Relaxed structures from a DFT study of interstitial N in La2O3 (P-3m1)

They can include metastable forms and reference structures, such as a clean host or a free molecule. Learned potentials proposed many of the starting structures, and made any amorphous part.

A periodic cell (La24NO36, charge -3), relaxed in r2SCAN:
61
Lattice="7.8705 0 -6.1266 -3.9353 6.8161 -6.1266 3.9353 6.8161 6.1266" pbc="T T T"
O 3.961 9.097 -8.313
O 5.772 5.457 -8.16
O 1.942 5.673 -8.226
La 5.997 7.789 -7.79
La 3.829 4.449 -7.594
La 2.026 7.947 -7.575
O 0.001 6.822 -6.154
O 3.945 6.823 -6.149
O 7.866 6.818 -6.13
O 5.73 3.244 -6.042
O 5.839 10.462 -6.043
La 7.73 2.319 -4.692
La 5.847 5.701 -4.707
La 7.914 9.139 -4.709
La 4.041 9.193 -4.691
La 3.917 2.275 -4.591
La 5.907 12.515 -4.594
La -1.778 5.686 -4.496
La 1.874 5.851 -4.497
La -0.093 8.928 -4.497
O 0.132 4.326 -4.132
O 7.843 4.565 -4.054
O -2.227 7.959 -4.135
O 5.931 7.973 -4.058
O 2.099 8.183 -4.135
O 3.909 4.544 -3.976
O 7.877 11.391 -3.98
O 5.867 1.132 -3.855
O 3.943 11.396 -3.858
N 0.002 6.825 -3.084
O 5.932 5.699 -2.301
O 9.813 5.706 -2.301
O 7.865 9.065 -2.303
O -0.018 2.299 -2.191
O 3.925 9.068 -2.185
O 3.956 2.262 -2.095
O 1.967 12.529 -2.097
O 2.228 5.684 -2.027
O -0.133 9.321 -2.025
La 0.092 4.712 -1.66
La 1.774 7.958 -1.662
La 7.881 4.552 -1.566
La 5.901 7.949 -1.567
La 9.831 7.965 -1.567
La 4.08 4.51 -1.468
La 3.898 11.32 -1.453
La -0.039 11.51 -1.465
La 1.942 1.196 -1.449
O 6.075 3.585 -0.118
O 11.568 6.889 -0.115
O 5.965 9.995 -0.117
O 1.95 3.417 -0.022
O 7.871 6.823 -0.024
O 1.97 10.225 -0.015
O 4.167 6.753 0.086
La 1.979 5.626 1.42
La 3.966 8.952 1.434
La 5.911 5.672 1.534
O 1.964 7.925 2.067
O 3.949 4.527 2.15
O 5.925 7.932 2.269

A periodic cell (La24NO36, charge -1), relaxed in r2SCAN:
61
Lattice="7.8705 0 -6.1266 -3.9353 6.8161 -6.1266 3.9353 6.8161 6.1266" pbc="T T T"
O 5.911 5.697 -8.258
O 3.965 9.102 -8.293
O 1.964 5.657 -8.17
La 3.966 4.515 -7.587
La 1.991 7.993 -7.613
La 5.93 7.995 -7.602
O 2.019 3.413 -6.113
O 6.013 3.364 -6.118
O 3.985 6.875 -6.086
O 0.059 6.954 -6.137
O 1.979 10.216 -6.13
O 5.833 10.162 -6.049
O 7.342 13.24 -5.799
La 4.011 2.281 -4.657
La 1.997 5.717 -4.666
La 7.887 2.27 -4.62
La -2.023 5.724 -4.614
La 5.976 5.686 -4.619
La 3.967 9.027 -4.592
La 0.014 9.1 -4.616
La 7.912 9.089 -4.572
La 5.78 12.395 -4.455
O -0.014 4.644 -4.053
O 7.917 4.526 -3.974
O 3.984 4.583 -4.033
O 5.908 1.128 -3.897
O 5.967 7.944 -3.895
O -1.948 7.974 -3.894
O 1.975 7.959 -3.921
O 3.883 11.226 -3.863
O 7.876 11.286 -3.816
O 0.053 2.41 -2.342
O 4.042 2.366 -2.264
O 2.09 12.497 -2.281
O 1.986 5.695 -2.223
O 5.961 5.671 -2.19
O 9.881 5.695 -2.215
O 3.971 9.037 -2.069
O 7.953 9.031 -2.082
O 0.03 9.132 -2.132
La 2.083 1.206 -1.619
La 0.026 4.576 -1.544
La 3.97 4.579 -1.531
La 7.939 4.552 -1.504
La 1.964 7.949 -1.503
La 5.957 7.915 -1.462
La 10.015 7.946 -1.519
La 3.916 11.336 -1.45
La 0.093 11.455 -1.51
N 0.461 0.289 -0.398
O 2.068 3.492 -0.02
O 3.953 6.744 -0.031
O 0.036 6.825 0.001
O 1.945 10.339 -0.007
O 7.859 6.663 0.058
La 2.018 5.668 1.489
La 5.938 5.654 1.475
La 3.987 9.144 1.456
O 5.953 7.981 2.046
O 2.032 7.974 2.125
O 3.97 4.552 2.184

A periodic cell (La24NO36, charge +1, atomic moments summing to 1.5 μB), relaxed in r2SCAN:
61
Lattice="7.8705 0 -6.1266 -3.9353 6.8161 -6.1266 3.9353 6.8161 6.1266" pbc="T T T"
O 5.95 5.647 -8.26
O 1.9 5.682 -8.209
O 3.983 9.18 -8.238
La 3.922 4.587 -7.608
La 5.91 7.922 -7.611
La 2.056 7.98 -7.623
O 3.962 6.844 -6.177
O 7.442 13.134 -6.184
O 1.986 3.427 -6.135
O 5.977 3.38 -6.115
O -0.045 6.868 -6.124
O 5.925 10.28 -6.099
La 4.071 2.292 -4.69
La -0.008 9.018 -4.675
La 2.008 5.657 -4.636
La 5.936 5.755 -4.619
La 3.905 9.097 -4.609
La 7.861 9.173 -4.648
La 7.922 2.463 -4.491
La -1.899 5.644 -4.527
La 5.754 12.432 -4.463
O 6.035 1.108 -3.971
O 0.035 4.532 -3.964
O 3.992 4.572 -4.003
O 1.986 7.921 -3.979
O 5.903 8.013 -3.958
O 7.893 4.671 -3.927
O -1.993 7.931 -3.899
O 3.821 11.337 -3.875
O 7.856 11.437 -3.898
O 4.09 2.331 -2.258
O 9.892 5.732 -2.256
O 0.051 2.231 -2.239
O 2.003 5.656 -2.178
O 5.922 5.747 -2.159
O 0.009 9 -2.222
O 7.873 9.133 -2.175
O 1.873 12.562 -2.161
O 3.917 9.092 -2.132
La 2.155 1.242 -1.672
La -0.015 11.214 -1.651
La 9.802 8.011 -1.608
La 0.046 4.496 -1.488
La 4.001 4.571 -1.528
La 7.919 4.649 -1.47
La 1.966 7.915 -1.519
La 5.902 8.012 -1.504
La 3.843 11.371 -1.447
N 0.383 0.466 0.024
O 1.98 3.381 -0.047
O 5.921 3.427 -0.001
O 0.017 6.844 -0.005
O 3.946 6.822 0.039
O 7.963 6.794 -0.014
O 1.925 10.285 -0.028
La 1.997 5.749 1.469
La 5.856 5.683 1.486
La 3.99 9.075 1.471
O 3.926 4.487 2.097
O 1.96 8.026 2.124
O 6.011 7.984 2.071

A periodic cell (La24NO36, charge +3), relaxed in r2SCAN:
61
Lattice="7.8705 0 -6.1266 -3.9353 6.8161 -6.1266 3.9353 6.8161 6.1266" pbc="T T T"
N 4.477 5.842 -9.271
O 5.483 5.676 -8.477
O 2.074 5.577 -8.363
O 4.013 9.101 -8.258
La 2.044 7.889 -7.628
La 5.991 8.088 -7.617
La 3.719 4.368 -7.08
O 5.883 3.503 -6.206
O 7.685 6.841 -6.207
O 0.201 6.79 -6.128
O 3.889 6.785 -6.087
O 1.969 10.203 -6.104
O 6.086 10.246 -6.081
La -1.683 5.803 -5.2
La 5.852 12.578 -4.72
La 7.943 2.221 -4.583
La 5.9 5.689 -4.568
La 0.084 9.127 -4.637
La 3.922 9.071 -4.641
La 7.827 9.084 -4.586
La 3.949 2.187 -4.497
La 1.927 5.734 -4.483
O 3.898 4.498 -4.016
O 7.866 4.527 -3.962
O -1.854 7.899 -4.026
O 3.948 11.383 -4.039
O 5.939 1.138 -3.935
O -0.134 4.676 -3.881
O 1.98 7.974 -3.9
O 5.898 7.957 -3.939
O 8.136 11.551 -3.761
O -0.074 2.316 -2.218
O 9.802 5.714 -2.171
O 0.022 9.146 -2.203
O 3.913 9.095 -2.21
O 3.955 2.243 -2.128
O 1.947 5.691 -2.094
O 5.886 5.668 -2.135
O 7.791 9.176 -2.146
O 2.017 12.548 -2.072
La 4.011 11.339 -1.67
La 1.897 1.251 -1.588
La -0.019 11.41 -1.562
La -0.011 4.52 -1.45
La 3.925 4.531 -1.494
La 7.846 4.553 -1.53
La 5.825 7.939 -1.498
La 1.969 7.973 -1.481
La 9.78 8 -1.539
O 1.842 3.426 -0.104
O 11.792 6.82 -0.001
O 3.932 6.881 -0.015
O 5.749 10.217 0
O 7.931 6.849 0.091
O 1.918 10.291 0.063
La 1.947 5.685 1.514
La 5.887 5.719 1.496
La 3.854 9.156 1.499
O 3.923 4.594 2.122
O 1.88 7.953 2.132
O 5.852 7.992 2.172

A periodic cell (La24NO36, charge -2, atomic moments summing to 0.7 μB), relaxed in r2SCAN:
61
Lattice="7.8705 0 -6.1266 -3.9353 6.8161 -6.1266 3.9353 6.8161 6.1266" pbc="T T T"
O 5.843 5.566 -8.287
O 1.964 5.664 -8.262
O 3.95 9.092 -8.321
La 5.967 7.867 -7.758
La 3.889 4.485 -7.629
La 2.008 7.936 -7.611
O 0.005 6.814 -6.169
O 5.765 3.317 -6.089
O 3.938 6.822 -6.147
O 7.861 6.827 -6.116
O 5.816 10.392 -6.051
La 7.753 2.31 -4.693
La 5.861 5.71 -4.673
La 7.89 9.124 -4.69
La 3.98 9.158 -4.656
La 3.925 2.288 -4.611
La -1.839 5.673 -4.587
La 5.903 12.503 -4.61
La 1.901 5.774 -4.527
La -0.093 8.969 -4.524
O 0.09 4.35 -4.117
O -2.186 7.972 -4.114
O 3.92 4.551 -3.964
O 7.842 4.558 -4.035
O 5.907 7.981 -4.023
O 2.027 8.076 -4.003
O 7.888 11.387 -4.001
O 5.87 1.131 -3.901
O 3.934 11.382 -3.88
N 0 6.822 -3.081
O 5.931 5.7 -2.257
O 9.811 5.695 -2.275
O 7.874 9.078 -2.283
O -0.012 2.297 -2.183
O 3.915 9.071 -2.16
O 3.96 2.27 -2.123
O 1.972 12.53 -2.119
O 2.185 5.67 -2.043
O -0.093 9.295 -2.039
La 0.091 4.671 -1.634
La 1.833 7.97 -1.572
La 9.838 7.96 -1.56
La 1.96 1.192 -1.476
La 4.054 4.517 -1.468
La 7.875 4.538 -1.549
La 5.905 7.962 -1.548
La 3.92 11.335 -1.475
La -0.024 11.49 -1.482
O 6.037 3.509 -0.072
O 11.626 6.861 -0.107
O 5.988 10.074 -0.106
O 1.96 3.411 -0.018
O 7.871 6.822 -0.02
O 1.971 10.229 -0.016
O 4.113 6.78 0.074
La 1.969 5.631 1.441
La 5.905 5.679 1.526
La 3.955 8.97 1.45
O 3.945 4.528 2.147
O 1.96 7.925 2.084
O 5.928 7.943 2.239

A periodic cell (La24NO36, atomic moments summing to 0.8 μB), relaxed in r2SCAN:
61
Lattice="7.8705 0 -6.1266 -3.9353 6.8161 -6.1266 3.9353 6.8161 6.1266" pbc="T T T"
O 5.909 5.677 -8.286
O 3.979 9.146 -8.26
O 1.934 5.661 -8.2
La 3.953 4.527 -7.587
La 5.92 7.937 -7.597
La 2.041 7.966 -7.634
O 0.034 6.946 -6.152
O 2.005 3.418 -6.119
O 5.989 3.439 -6.111
O 3.971 6.86 -6.128
O 2.008 10.22 -6.13
O 5.899 10.238 -6.079
O 7.572 13.009 -6.023
La 4.053 2.278 -4.686
La -2.02 5.724 -4.613
La 2.003 5.679 -4.645
La 5.952 5.72 -4.618
La 0.022 9.031 -4.645
La 3.945 9.077 -4.595
La 7.917 9.104 -4.581
La 7.945 2.408 -4.542
La 5.795 12.393 -4.474
O -0.021 4.617 -4.054
O 6.018 1.089 -4.005
O 3.986 4.564 -4.008
O 7.912 4.63 -3.933
O 2.012 7.932 -3.943
O -1.946 7.965 -3.854
O 5.941 7.988 -3.921
O 3.842 11.312 -3.84
O 7.863 11.315 -3.821
O 0.057 2.348 -2.318
O 4.087 2.33 -2.277
O 2 5.652 -2.199
O 5.933 5.71 -2.169
O 9.9 5.694 -2.239
O 0.038 9.008 -2.181
O 7.955 9.041 -2.082
O 3.958 9.083 -2.1
O 1.915 12.558 -2.129
La 2.12 1.264 -1.638
La 0.007 11.226 -1.597
La 0.009 4.559 -1.548
La 3.994 4.567 -1.525
La 7.922 4.601 -1.471
La 1.991 7.917 -1.499
La 9.953 7.946 -1.522
La 5.938 7.969 -1.48
La 3.875 11.373 -1.436
N 0.362 0.529 -0.077
O 2.018 3.39 -0.04
O 7.91 6.695 0.05
O 0.037 6.813 0.003
O 3.963 6.779 0.002
O 1.936 10.226 -0.024
La 2.018 5.708 1.485
La 5.894 5.682 1.507
La 3.983 9.13 1.458
O 3.958 4.493 2.13
O 5.99 7.985 2.071
O 2.021 7.975 2.156

A periodic cell (La24NO36, charge +2, atomic moments summing to 0.8 μB), relaxed in r2SCAN:
61
Lattice="7.8705 0 -6.1266 -3.9353 6.8161 -6.1266 3.9353 6.8161 6.1266" pbc="T T T"
N 4.477 5.881 -9.245
O 5.622 5.668 -8.513
O 1.936 5.621 -8.309
O 4.003 9.11 -8.249
La 2.028 7.902 -7.624
La 5.981 8.039 -7.646
La 3.752 4.417 -7.228
O 5.859 3.488 -6.186
O 7.685 6.799 -6.23
O 0.108 6.826 -6.079
O 3.893 6.777 -6.092
O 1.982 10.222 -6.105
O 6.084 10.268 -6.058
La -1.746 5.795 -5.043
La 7.936 2.228 -4.589
La 5.896 5.683 -4.594
La 0.092 9.131 -4.646
La 3.929 9.082 -4.642
La 7.835 9.121 -4.579
La 5.859 12.561 -4.645
La 3.948 2.219 -4.536
La 1.946 5.728 -4.532
O 3.907 4.514 -3.977
O 7.863 4.529 -3.954
O -1.847 7.992 -4.013
O 5.91 7.96 -3.951
O 3.931 11.365 -4.012
O 5.929 1.155 -3.929
O -0.051 4.612 -3.933
O 1.987 7.973 -3.912
O 8.076 11.506 -3.72
O -0.068 2.298 -2.22
O 9.808 5.71 -2.186
O 0.03 9.14 -2.186
O 3.916 9.074 -2.207
O 3.949 2.253 -2.134
O 1.945 5.692 -2.128
O 5.893 5.676 -2.142
O 7.805 9.122 -2.143
O 1.986 12.551 -2.126
La 1.908 1.229 -1.57
La 3.943 11.322 -1.606
La -0.022 4.53 -1.484
La 3.922 4.544 -1.497
La 7.848 4.562 -1.514
La 5.838 7.943 -1.494
La 1.962 7.96 -1.483
La 9.793 7.984 -1.52
La -0.018 11.409 -1.537
O 1.836 3.454 -0.119
O -0.002 0.009 -0.007
O 3.922 6.864 -0.02
O 5.816 10.213 -0.028
O 1.956 10.291 0.029
O 7.944 6.823 0.089
La 1.946 5.679 1.503
La 5.895 5.71 1.496
La 3.867 9.134 1.487
O 3.92 4.593 2.131
O 1.883 7.952 2.121
O 5.864 7.994 2.161

A periodic cell (La24NO36, charge +3), relaxed in r2SCAN:
61
Lattice="7.8705 0 -6.1266 -3.9353 6.8161 -6.1266 3.9353 6.8161 6.1266" pbc="T T T"
O 3.919 6.871 -12.138
O 2.098 5.723 -8.259
O 5.856 5.68 -8.289
O 4.016 9.007 -8.166
La 3.909 4.328 -7.803
La 6.072 7.947 -7.74
La 1.934 7.992 -7.629
O 2.047 3.391 -6.14
O 5.827 3.385 -6.085
O 4.016 6.265 -6.149
O 0.124 6.802 -6.11
O 7.776 6.773 -6.001
O 5.812 10.41 -5.997
N 4.135 7.439 -5.706
O 5.218 7.644 -5.021
La 7.956 9.087 -4.806
La 7.933 2.17 -4.576
La 6.047 5.324 -4.598
La -1.966 5.675 -4.629
La 0.049 9.177 -4.636
La 3.788 9.647 -4.552
La 5.982 12.604 -4.598
La 3.925 2.315 -4.534
La 1.89 5.684 -4.502
O -1.846 7.954 -3.985
O 2.071 8.029 -4.022
O 7.911 11.309 -4.04
O 5.913 1.227 -3.859
O 7.989 4.416 -3.884
O -0.007 4.568 -3.903
O 3.914 4.605 -3.885
O 3.923 11.742 -3.796
O 7.67 8.922 -2.467
O 5.97 5.783 -2.262
O 4.067 9.218 -2.243
O -0.06 2.303 -2.091
O 3.971 2.345 -2.051
O 9.841 5.727 -2.139
O 1.935 5.769 -2.111
O 0.091 9.13 -2.133
O 1.938 12.566 -2.008
La 2.122 8.048 -1.561
La 0 4.559 -1.476
La 3.954 4.644 -1.486
La 7.914 4.567 -1.487
La 9.756 7.964 -1.537
La -0.004 11.434 -1.475
La 1.953 1.234 -1.434
La 4.011 11.511 -1.409
La 5.903 7.958 -1.284
O 2.012 3.46 0.013
O 3.977 6.899 -0.012
O 7.842 7.016 -0.003
O 5.949 3.648 0.123
O 1.981 10.152 0.077
La 1.974 5.685 1.521
La 5.832 5.842 1.635
La 3.889 9.126 1.585
O 3.94 4.597 2.233
O 1.958 7.963 2.152
O 5.877 8.062 2.279

A periodic cell (La24NO36, charge +3), relaxed in r2SCAN:
61
Lattice="7.8705 0 -6.1266 -3.9353 6.8161 -6.1266 3.9353 6.8161 6.1266" pbc="T T T"
O 2.047 5.675 -8.273
O 5.976 5.71 -8.27
O 3.945 9.147 -8.287
La 2.029 7.933 -7.667
La 4.01 4.54 -7.628
La 5.962 8.044 -7.641
O 6.005 3.27 -6.265
O 4.017 6.849 -6.119
O 7.837 7.003 -6.133
O 6.012 10.189 -6.087
O 0.002 6.865 -6.045
La 5.871 5.743 -4.652
La -0.002 9.002 -4.747
La 4.008 9.082 -4.655
La 3.997 2.266 -4.628
La 7.934 2.359 -4.603
La 1.988 5.66 -4.65
La 5.956 12.487 -4.588
La -1.843 5.727 -4.514
La 7.906 9.028 -4.5
O 5.974 1.143 -3.975
O 0.048 4.473 -3.976
O 3.943 4.518 -4.015
O 7.881 4.659 -4.046
O -1.936 7.971 -3.956
O 1.984 7.96 -4.041
O 7.985 11.354 -4.022
O 5.934 7.957 -3.907
O 4.002 11.347 -3.945
O 10.104 5.151 -2.41
O 0.08 9.243 -2.25
O 0.055 2.184 -2.234
O 3.973 2.228 -2.187
O 5.882 5.688 -2.214
O 3.99 9.061 -2.216
O 2.017 12.388 -2.15
O 1.946 5.699 -2.105
O 7.927 9.069 -2.108
La 1.999 8.029 -1.665
La 2.006 1.057 -1.558
La -0.009 4.422 -1.603
La 3.954 4.512 -1.563
La 7.75 4.551 -1.508
La 5.939 7.953 -1.493
La 4.052 11.296 -1.509
La 9.918 7.949 -1.449
La 0.318 11.275 -0.979
O 8.01 6.625 -0.099
O 2.015 3.402 -0.031
O 5.876 3.556 0.013
O 3.939 6.75 0.05
O 2.088 10.088 -0.012
O 5.904 10.183 -0.032
La 1.75 5.863 0.929
La 6.02 5.645 1.519
La 3.963 8.969 1.488
O 6.005 7.877 2.111
O 1.97 7.758 2.25
O 3.779 4.713 2.313
N 2.683 4.292 2.858
O 3.91 6.74 6.027

A periodic cell (La24NO36, charge +2, atomic moments summing to 0.8 μB), relaxed in r2SCAN:
61
Lattice="7.8705 0 -6.1266 -3.9353 6.8161 -6.1266 3.9353 6.8161 6.1266" pbc="T T T"
O 6.106 5.778 -8.422
O 2.037 5.75 -8.25
O 3.969 9.068 -8.344
La 5.965 8.018 -7.729
La 4.196 4.871 -7.645
La 2.014 7.985 -7.631
O 6.074 3.575 -6.195
O 4.113 6.844 -6.202
O 0.007 6.714 -6.109
O 2.033 10.177 -6.091
O 5.978 10.165 -6.108
La 7.846 9.077 -4.775
La -1.868 5.642 -4.69
La 0.035 9.093 -4.677
La 3.945 2.174 -4.573
La 7.911 2.297 -4.638
La 5.948 5.62 -4.621
La 1.952 5.7 -4.61
La 4.004 9.046 -4.59
La 5.977 12.445 -4.564
O 3.903 4.466 -4.057
O -1.951 7.949 -4.083
O 5.933 1.125 -4.031
O 0.058 4.427 -4.01
O 2.002 7.93 -4.03
O 7.921 4.545 -3.945
O 4.011 11.314 -3.929
O 7.966 11.293 -3.855
O 5.996 7.901 -3.81
O 0.026 9.119 -2.266
O 5.85 5.475 -2.198
O 1.991 5.673 -2.241
O 9.86 5.677 -2.155
O 3.902 9.024 -2.163
O 2.019 12.435 -2.18
O -0.028 2.175 -2.126
O 3.931 2.185 -2.149
La 1.933 7.937 -1.554
La 3.973 11.348 -1.571
La 0.011 11.366 -1.567
La 1.953 1.067 -1.512
La 3.844 4.432 -1.537
La 0.065 4.48 -1.525
La 7.9 4.503 -1.487
La 5.655 7.597 -1.483
La 9.865 7.858 -1.351
N 6.319 9.996 -1.099
O 7.497 9.278 -1.047
O 1.967 3.426 -0.073
O 11.749 6.754 -0.083
O 7.88 6.606 -0.011
O 3.845 6.804 -0.035
O 0.068 6.899 0.023
O 1.918 10.111 0.042
O 5.786 10.142 0.131
La 5.958 5.596 1.513
La 1.949 5.714 1.545
La 3.793 8.983 1.61
O 3.934 4.561 2.115
O 5.872 7.903 2.139
O 1.778 8.011 2.413

A periodic cell (La24NO36, charge +2, atomic moments summing to 0.8 μB), relaxed in r2SCAN:
61
Lattice="7.8705 0 -6.1266 -3.9353 6.8161 -6.1266 3.9353 6.8161 6.1266" pbc="T T T"
O 3.7 9.196 -8.457
O 1.94 5.683 -8.369
O 5.779 5.673 -8.309
La 1.85 7.939 -7.757
La 3.864 4.542 -7.653
La 5.449 7.986 -7.701
O 3.797 6.926 -6.236
O 5.634 10.251 -6.228
O 1.963 3.444 -6.113
O 5.969 3.467 -6.123
O 0.005 6.874 -6.131
La 0.012 9.049 -4.792
La 3.885 2.277 -4.689
La 7.831 2.357 -4.714
La 5.829 12.482 -4.661
La 5.887 5.629 -4.628
La -1.98 5.743 -4.59
La 1.944 5.734 -4.616
La 3.964 9.112 -4.635
La 7.99 9.104 -4.563
O 5.867 1.121 -4.121
O 3.922 4.568 -4.052
O 6.006 7.934 -4.109
O 7.839 11.357 -4.072
O 7.935 4.623 -4.019
O 3.888 11.356 -3.951
O -0.022 4.601 -3.943
O -1.982 8.042 -3.895
O 1.947 8.028 -3.84
O 3.878 2.267 -2.281
O 5.87 5.686 -2.268
O 1.985 5.679 -2.196
O 4.117 9.089 -2.214
O 7.935 9.1 -2.151
O 0.036 2.339 -2.147
O 9.925 5.67 -2.096
O 1.949 12.476 -2.137
La 1.953 1.109 -1.564
La 3.932 4.514 -1.569
La -0.032 4.571 -1.581
La 7.861 4.603 -1.533
La 2.336 7.891 -1.494
La 6.027 7.897 -1.549
La 9.902 7.947 -1.492
La 3.939 11.351 -1.5
La 0.043 11.392 -1.331
O -0.025 8.581 -1.081
N -0.161 7.213 -0.899
O 7.807 6.77 -0.074
O 0.071 13.584 -0.093
O 5.761 3.42 0.01
O 3.953 6.712 -0.032
O 2.126 10.244 -0.012
O 2.11 3.433 0.052
O 0.456 6.81 0.21
La 5.869 5.608 1.549
La 3.97 9.143 1.522
La 2.149 5.572 1.645
O 5.874 7.902 2.125
O 2.06 7.932 2.231
O 3.986 4.288 2.453

A periodic cell (La24NO36, charge +1, atomic moments summing to 1.5 μB), relaxed in r2SCAN:
61
Lattice="7.8705 0 -6.1266 -3.9353 6.8161 -6.1266 3.9353 6.8161 6.1266" pbc="T T T"
O 5.827 5.741 -8.405
O 1.925 5.632 -8.332
O 3.87 9.058 -8.274
La 3.916 4.568 -7.684
La 5.873 7.978 -7.653
La 1.894 7.91 -7.649
O 5.993 3.417 -6.199
O -0.019 6.836 -6.192
O 3.944 6.787 -6.172
O 5.922 10.186 -6.211
O 1.905 10.163 -6.145
La 3.891 2.215 -4.7
La 2.019 5.596 -4.679
La -2.017 5.742 -4.72
La 5.996 5.671 -4.689
La 3.969 9.012 -4.654
La 7.906 9.107 -4.656
La 5.853 12.454 -4.663
La 7.75 2.222 -4.534
La 0.147 8.951 -4.528
O 4.02 4.514 -4.065
O -0.043 4.584 -4.075
O 5.849 1.07 -3.99
O 5.956 7.946 -4
O -1.982 8.034 -3.985
O 3.919 11.287 -4.032
O 7.845 11.37 -4.025
O 7.902 4.531 -3.88
O 2.063 7.833 -3.94
O 3.907 2.233 -2.311
O 1.948 12.372 -2.273
O 0.089 2.312 -2.232
O 1.997 5.542 -2.224
O 5.965 5.693 -2.212
O 3.966 9.028 -2.187
O 7.896 9.111 -2.179
O 9.881 5.726 -2.124
O 0.058 8.99 -2.142
La 1.968 0.958 -1.681
La 4.07 4.537 -1.68
La -0.13 4.616 -1.683
La 3.912 11.28 -1.56
La 7.92 4.54 -1.504
La 2.025 7.832 -1.492
La 5.96 7.946 -1.542
La 9.903 8.011 -1.492
La -0.008 11.268 -1.53
N 2.441 3.092 -0.204
O 0.078 0.052 -0.048
O 0.037 6.745 -0.004
O 3.874 6.73 -0.025
O 7.871 6.792 -0.034
O 1.965 10.201 -0.048
O 5.898 10.197 0.001
O 1.414 3.731 0.159
La 5.842 5.566 1.413
La 3.955 9.112 1.443
La 1.972 5.796 1.611
O 3.854 4.443 2.144
O 5.872 7.848 2.052
O 1.997 8.02 2.194

A periodic cell (La24NO36, atomic moments summing to 0.8 μB), relaxed in r2SCAN:
61
Lattice="7.8705 0 -6.1266 -3.9353 6.8161 -6.1266 3.9353 6.8161 6.1266" pbc="T T T"
O 3.951 6.839 -12.214
O 2.012 5.632 -8.286
O 5.896 5.719 -8.294
O 3.897 9.097 -8.284
La 1.929 7.86 -7.737
La 3.964 4.542 -7.598
La 5.873 7.975 -7.595
O 1.966 3.413 -6.096
O 5.909 3.452 -6.105
O 0.061 6.833 -6.124
O 3.984 6.843 -6.117
O 7.859 6.848 -6.094
O 5.894 10.215 -6.043
N 2.336 10.456 -5.663
La 3.906 2.301 -4.643
La 7.866 2.287 -4.612
La -1.981 5.723 -4.604
La 1.94 5.746 -4.645
La 5.915 5.681 -4.596
La 7.89 9.084 -4.582
La 5.916 12.457 -4.617
La 0.017 9.128 -4.543
La 4.04 9.082 -4.476
O 5.9 1.116 -4.004
O -0.026 4.572 -3.965
O 3.902 4.59 -3.99
O 7.894 4.556 -3.96
O 5.964 7.922 -3.863
O -1.966 7.996 -3.943
O 1.988 7.988 -3.922
O 7.898 11.357 -3.942
O 3.988 11.396 -3.811
O 3.882 2.261 -2.287
O 1.889 5.735 -2.211
O -0.016 2.31 -2.134
O 5.884 5.646 -2.13
O 9.849 5.699 -2.11
O -0.014 9.123 -2.114
O 3.968 9.08 -2.086
O 7.883 9.09 -2.112
O 1.988 12.545 -2.071
La 3.811 4.597 -1.595
La 1.974 1.212 -1.462
La -0.025 4.581 -1.488
La 7.891 4.57 -1.519
La 1.961 7.98 -1.462
La 9.85 7.971 -1.46
La 0.016 11.385 -1.454
La 5.919 7.916 -1.426
La 3.963 11.354 -1.433
O 5.383 3.117 -0.399
O 1.981 3.469 -0.038
O 3.849 6.813 -0.006
O 7.827 6.819 0.034
O 1.966 10.215 0.016
La 1.997 5.702 1.523
La 3.906 9.128 1.527
La 5.958 5.774 1.654
O 3.948 4.593 2.235
O 1.973 7.96 2.224
O 5.853 8.015 2.197

A periodic cell (La24NO36, atomic moments summing to 0.8 μB), relaxed in r2SCAN:
61
Lattice="7.8705 0 -6.1266 -3.9353 6.8161 -6.1266 3.9353 6.8161 6.1266" pbc="T T T"
O 5.936 5.634 -8.409
O 3.943 9.063 -8.283
O 2.01 5.683 -8.24
La 3.944 4.374 -7.741
La 5.952 7.939 -7.708
La 1.937 7.976 -7.634
O 4.337 6.391 -6.511
O 5.873 3.35 -6.157
O 7.821 0.018 -6.091
O 0.049 6.821 -6.096
O 7.777 6.837 -6.107
O 5.826 10.287 -6.085
O 1.959 10.276 -6.039
N 3.643 7.156 -5.652
La 7.836 9.029 -4.657
La 3.914 2.306 -4.602
La 7.85 2.268 -4.608
La -1.985 5.657 -4.638
La 0.014 9.122 -4.593
La 5.898 12.525 -4.589
La 1.907 5.715 -4.478
La 5.88 5.705 -4.54
La 3.897 9.233 -4.448
O -0.002 4.511 -3.959
O -1.957 7.956 -3.981
O 7.851 11.308 -4.004
O 5.879 1.16 -3.934
O 7.841 4.537 -3.938
O 3.898 4.564 -3.897
O 5.872 7.985 -3.903
O 1.912 8.005 -3.798
O 3.928 11.474 -3.827
O -0.01 2.263 -2.157
O 9.817 5.664 -2.164
O 7.878 8.969 -2.232
O 3.928 2.301 -2.114
O 1.916 5.692 -2.08
O 5.891 5.671 -2.119
O -0.018 9.13 -2.121
O 3.927 9.14 -2.052
O 1.952 12.531 -2.078
La 1.962 1.171 -1.462
La -0.058 4.524 -1.468
La 7.868 4.522 -1.46
La 5.895 7.943 -1.454
La 9.838 7.925 -1.49
La -0.015 11.385 -1.453
La 3.921 4.574 -1.445
La 1.958 7.99 -1.425
La 3.961 11.42 -1.41
O 1.957 3.419 0.042
O 3.956 6.807 0.032
O 7.866 6.805 0.033
O 1.954 10.227 0.023
O 5.98 10.154 -0.016
La 1.951 5.652 1.531
La 3.935 9.067 1.522
La 5.891 5.707 1.563
O 1.974 7.925 2.137
O 3.927 4.563 2.22
O 5.903 7.968 2.222
